Relaxed structures: Ge2STe

One point defect at a time was put into Ge2STe: Ge-on-S antisite; Te vacancy; Ge-on-Te antisite. The perfect cell has 32 atoms. Its lattice was held, and the atoms relaxed.

A neutral Ge-on-S antisite in Ge2STe (Pm), 32-atom cell, relaxed in PBEsol (GPAW):
32
Lattice="-0.3684 7.9234 5.7919 -0.3684 -7.9234 5.7919 7.952 0 5.8263" pbc="T T T"
Te -0.043 -0.027 2.738
Ge 1.985 -2.014 3.135
Ge 1.845 1.981 3.311
S 2.034 -2.054 5.564
Ge 3.522 -0.028 5.746
Ge 7.699 0.033 5.687
Ge -0.328 0.248 5.676
Ge -0.328 3.714 5.676
Ge 3.522 3.99 5.746
Ge 1.809 1.981 5.856
Te -0.411 -3.935 8.53
Te -0.37 0.039 8.546
Te -0.37 3.923 8.546
Te 3.681 -4.016 8.575
Te 3.806 -0.047 8.56
Te 3.806 4.008 8.56
Ge 1.709 1.981 8.807
Ge 1.617 -1.948 8.926
Ge 5.821 1.981 8.867
Ge 5.712 -5.943 8.952
Ge 5.776 -2.086 8.952
Ge 5.776 6.048 8.952
S 5.791 -2.153 11.326
S 1.77 1.981 11.307
S 5.879 1.981 11.315
S 5.791 6.115 11.326
S 5.694 -5.943 11.367
S 1.666 -1.907 11.355
Ge 7.331 -3.995 11.479
Ge 3.294 0.018 11.508
Ge 3.294 3.943 11.508
Te 3.313 0.054 14.367

A neutral Ge-on-Te antisite in Ge2STe (Pm), 32-atom cell, relaxed in PBEsol (GPAW):
32
Lattice="-0.3684 7.9234 5.7919 -0.3684 -7.9234 5.7919 7.952 0 5.8263" pbc="T T T"
Ge -0.07 0 2.788
Ge 1.802 -1.829 3.115
Ge 1.802 1.829 3.115
S 1.991 -1.959 5.548
S 1.991 1.959 5.548
Ge 3.598 -3.947 5.687
Ge 3.57 0 5.691
Ge 3.598 3.947 5.687
Ge 7.762 0 5.916
Te -0.378 -3.957 8.582
Te 3.788 -3.965 8.573
Te -0.383 0 8.556
Te 3.785 0 8.566
Te -0.378 3.957 8.582
Te 3.788 3.965 8.573
Ge 1.646 -1.964 8.904
Ge 5.887 -1.922 8.912
Ge 5.887 1.922 8.912
Ge 1.646 1.964 8.904
Ge 5.771 -5.945 8.974
Ge 5.771 5.945 8.974
S 1.685 -1.972 11.341
S 1.685 1.972 11.341
S 5.816 -5.945 11.418
S 5.825 -1.993 11.355
Ge 7.411 0 11.393
S 5.825 1.993 11.355
S 5.816 5.945 11.418
Ge 7.383 -3.959 11.521
Ge 3.263 0 11.485
Ge 7.383 3.959 11.521
Te 3.393 0 14.37
